Relaxed structures: Pt3Cu4Al

Films of Pt3Cu4Al with (11-20) faces were cut to different thicknesses. Each has the bulk's composition, and bare surfaces. The in-plane lattice was held at the bulk's, and all atoms relaxed.

Pt3Cu4Al (R3m), relaxed in r2SCAN+D3(BJ):
{"group": "R3m", "cell": {"a": 2.706, "c": 50.208}, "sites": [["Al", "3a", 0, 0, 0.6303], ["Cu", "3a", 0, 0, 0.003], ["Cu", "3a", 0, 0, 0.1187], ["Cu", "3a", 0, 0, 0.3754], ["Cu", "3a", 0, 0, 0.7472], ["Pt", "3a", 0, 0, 0.2567], ["Pt", "3a", 0, 0, 0.4938], ["Pt", "3a", 0, 0, 0.8748]]}

The (11-20) surface of Pt3Cu4Al (R3m), 4.1 Å film, relaxed in r2SCAN:
24
Lattice="16.9194 0.0016 0 -0.4385 4.695 0 0 0 15.711" pbc="T T F"
Al 14.807 0.554 6.332
Pt 12.643 3.504 6.412
Pt 10.49 1.691 6.526
Pt 8.344 0.038 6.561
Cu 4.028 1.225 6.689
Cu 16.701 2.244 6.669
Cu 5.908 3.026 6.664
Cu 1.692 4.153 6.694
Cu 6.14 0.677 7.855
Pt 12.866 1.08 7.855
Cu 1.924 1.816 7.855
Pt 8.102 2.391 7.855
Al 14.547 2.932 7.855
Cu 3.815 3.586 7.855
Pt 10.3 4.022 7.855
Cu 16.451 4.641 7.855
Cu 4.028 1.225 9.022
Cu 16.701 2.244 9.042
Cu 5.908 3.026 9.047
Cu 1.692 4.153 9.017
Pt 8.344 0.038 9.15
Pt 10.49 1.691 9.185
Pt 12.643 3.504 9.299
Al 14.807 0.554 9.379

The (11-20) surface of Pt3Cu4Al (R3m), 4.1 Å film, relaxed in PBEsol:
24
Lattice="16.8265 -0.0007 0 -0.4367 4.676 0 0 0 15.711" pbc="T T F"
Al 14.701 0.578 6.312
Pt 12.545 3.479 6.427
Pt 10.419 1.69 6.525
Pt 8.318 0.022 6.556
Cu 4.017 1.209 6.692
Cu 16.611 2.251 6.67
Cu 5.892 2.997 6.665
Cu 1.685 4.13 6.696
Cu 6.124 0.654 7.855
Pt 12.77 1.08 7.855
Cu 1.918 1.803 7.855
Pt 8.073 2.364 7.855
Al 14.475 2.938 7.855
Cu 3.803 3.559 7.855
Pt 10.232 4.012 7.855
Cu 16.362 4.644 7.855
Cu 4.017 1.209 9.019
Cu 16.611 2.251 9.041
Cu 5.892 2.997 9.046
Cu 1.685 4.13 9.015
Pt 8.318 0.022 9.155
Pt 10.419 1.69 9.186
Pt 12.545 3.479 9.284
Al 14.701 0.578 9.399

The (11-20) surface of Pt3Cu4Al (R3m), 5.4 Å film, relaxed in r2SCAN:
32
Lattice="16.9194 0.0016 0 -0.4385 4.695 0 0 0 17.0665" pbc="T T F"
Al 14.824 0.668 6.365
Pt 12.602 3.639 6.408
Pt 10.443 1.751 6.486
Pt 7.886 4.596 6.523
Cu 4.045 1.149 6.839
Cu -0.199 2.346 6.822
Cu 5.936 2.878 6.768
Cu 1.705 4.113 6.84
Pt 12.823 1.23 7.715
Al 14.557 3.044 7.737
Cu 16.885 0.034 7.758
Cu 6.173 0.513 7.797
Cu 1.93 1.774 7.843
Pt 8.134 2.257 7.804
Cu 3.847 3.496 7.822
Pt 10.256 4.084 7.752
Cu 4.066 1.149 9.244
Cu 1.71 4.121 9.223
Al 14.777 0.696 9.329
Pt 10.475 1.736 9.314
Cu 16.666 2.382 9.308
Cu 5.954 2.86 9.269
Pt 7.914 4.605 9.262
Pt 12.604 3.578 9.351
Cu 1.924 1.766 10.226
Cu 3.826 3.496 10.228
Cu -0.418 4.694 10.245
Cu 6.155 0.53 10.299
Pt 8.105 2.249 10.544
Pt 10.224 4.099 10.58
Pt 12.821 1.291 10.658
Al 14.605 3.016 10.701

The (11-20) surface of Pt3Cu4Al (R3m), 5.4 Å film, relaxed in PBEsol:
32
Lattice="16.8265 -0.0007 0 -0.4367 4.676 0 0 0 17.0665" pbc="T T F"
Al 14.736 0.659 6.341
Pt 12.513 3.595 6.428
Pt 10.385 1.737 6.501
Pt 7.85 4.589 6.537
Cu 4.024 1.148 6.836
Cu -0.192 2.339 6.815
Cu 5.904 2.874 6.768
Cu 1.696 4.1 6.835
Pt 12.746 1.207 7.731
Al 14.49 3.023 7.74
Cu 16.797 0.036 7.765
Cu 6.139 0.518 7.806
Cu 1.921 1.77 7.848
Pt 8.092 2.258 7.807
Cu 3.824 3.486 7.827
Pt 10.194 4.062 7.76
Cu 4.042 1.148 9.24
Cu 1.703 4.108 9.219
Al 14.708 0.685 9.327
Pt 10.412 1.724 9.307
Cu 16.579 2.374 9.302
Cu 5.921 2.856 9.261
Pt 12.528 3.545 9.335
Pt 7.873 4.596 9.259
Cu 1.915 1.762 10.231
Cu 3.806 3.486 10.23
Cu 0.026 0.001 10.251
Cu 6.122 0.536 10.298
Pt 8.069 2.251 10.529
Pt 12.731 1.257 10.638
Pt 10.166 4.075 10.566
Al 14.517 2.997 10.726

The (11-20) surface of Pt3Cu4Al (R3m), 6.8 Å film, relaxed in r2SCAN:
40
Lattice="16.9194 0.0016 0 -0.4385 4.695 0 0 0 18.4219" pbc="T T F"
Al 14.872 0.633 6.235
Pt 12.641 3.613 6.321
Pt 10.463 1.734 6.545
Pt 7.851 4.645 6.605
Cu 3.995 1.186 6.829
Cu -0.151 2.273 6.756
Cu 5.858 2.95 6.765
Cu 1.705 4.115 6.84
Pt 12.889 1.186 7.648
Al 14.606 3.011 7.642
Pt 10.286 4.061 7.733
Pt 8.078 2.307 7.775
Cu 16.912 0.002 7.856
Cu 6.105 0.578 7.864
Cu 1.925 1.787 7.948
Cu 3.804 3.526 7.932
Al 14.838 0.65 9.211
Cu 4.042 1.164 9.211
Pt 10.493 1.705 9.211
Cu -0.219 2.385 9.211
Cu 5.898 2.869 9.211
Pt 12.674 3.492 9.211
Cu 1.681 4.147 9.211
Pt 7.852 4.651 9.211
Cu 1.925 1.787 10.474
Cu 3.804 3.526 10.49
Cu 16.912 0.002 10.566
Cu 6.105 0.578 10.558
Pt 8.078 2.307 10.647
Pt 10.286 4.061 10.689
Pt 12.889 1.186 10.774
Al 14.606 3.011 10.78
Cu 3.995 1.186 11.593
Cu 1.705 4.115 11.582
Cu -0.151 2.273 11.666
Cu 5.858 2.95 11.657
Pt 7.851 4.645 11.817
Pt 10.463 1.734 11.877
Pt 12.641 3.613 12.101
Al 14.872 0.633 12.187

The (11-20) surface of Pt3Cu4Al (R3m), 6.8 Å film, relaxed in PBEsol:
40
Lattice="16.8265 -0.0007 0 -0.4367 4.676 0 0 0 18.4219" pbc="T T F"
Al 14.758 0.634 6.212
Pt 12.528 3.571 6.356
Pt 10.398 1.73 6.538
Pt 7.824 4.634 6.605
Cu 3.983 1.178 6.832
Cu -0.148 2.257 6.76
Cu 5.839 2.94 6.77
Cu 1.7 4.094 6.842
Al 14.53 2.999 7.64
Pt 12.795 1.174 7.679
Pt 8.047 2.3 7.789
Pt 10.216 4.049 7.752
Cu 0 0.001 7.863
Cu 6.084 0.574 7.874
Cu 3.79 3.51 7.938
Cu 1.92 1.778 7.953
Al 14.77 0.649 9.211
Cu 4.028 1.159 9.211
Pt 10.428 1.703 9.211
Cu -0.211 2.379 9.211
Cu 5.874 2.86 9.211
Pt 12.594 3.49 9.211
Cu 1.68 4.131 9.211
Pt 7.82 4.632 9.211
Cu 6.084 0.574 10.548
Cu 1.92 1.778 10.469
Cu 3.79 3.51 10.484
Cu 0 0.001 10.559
Pt 8.047 2.3 10.633
Pt 12.795 1.174 10.743
Pt 10.216 4.049 10.67
Al 14.53 2.999 10.782
Cu 3.983 1.178 11.59
Cu 1.7 4.094 11.58
Cu -0.148 2.257 11.662
Cu 5.839 2.94 11.652
Pt 7.824 4.634 11.817
Pt 10.398 1.73 11.884
Pt 12.528 3.571 12.066
Al 14.758 0.634 12.21

The (11-20) surface of Pt3Cu4Al (R3m), 6.8 Å film, relaxed in r2SCAN+D3(BJ):
40
Lattice="16.8102 0.0008 0 -0.4359 4.6671 0 0 0 18.4219" pbc="T T F"
Al 14.781 0.637 6.226
Pt 12.558 3.584 6.306
Pt 10.392 1.723 6.524
Pt 7.795 4.612 6.595
Cu 3.968 1.175 6.826
Cu -0.143 2.269 6.753
Cu 5.814 2.923 6.759
Cu 1.695 4.092 6.837
Al 14.515 3.001 7.643
Pt 12.804 1.175 7.651
Pt 10.219 4.035 7.735
Pt 8.027 2.287 7.78
Cu 16.806 0.013 7.863
Cu 6.063 0.566 7.871
Cu 3.778 3.502 7.937
Cu 1.913 1.779 7.954
Al 14.746 0.656 9.211
Cu 4.016 1.154 9.211
Pt 10.426 1.693 9.211
Cu -0.219 2.381 9.211
Cu 5.858 2.849 9.211
Pt 12.594 3.473 9.211
Cu 1.671 4.125 9.211
Pt 7.805 4.617 9.211
Cu 1.913 1.779 10.468
Cu 3.778 3.502 10.484
Cu 16.806 0.013 10.559
Cu 6.063 0.566 10.551
Pt 8.027 2.287 10.642
Pt 10.219 4.035 10.687
Pt 12.804 1.175 10.771
Al 14.515 3.001 10.779
Cu 3.968 1.175 11.596
Cu 1.695 4.092 11.585
Cu -0.143 2.269 11.669
Cu 5.814 2.923 11.663
Pt 7.795 4.612 11.827
Pt 10.392 1.723 11.898
Pt 12.558 3.584 12.116
Al 14.781 0.637 12.196
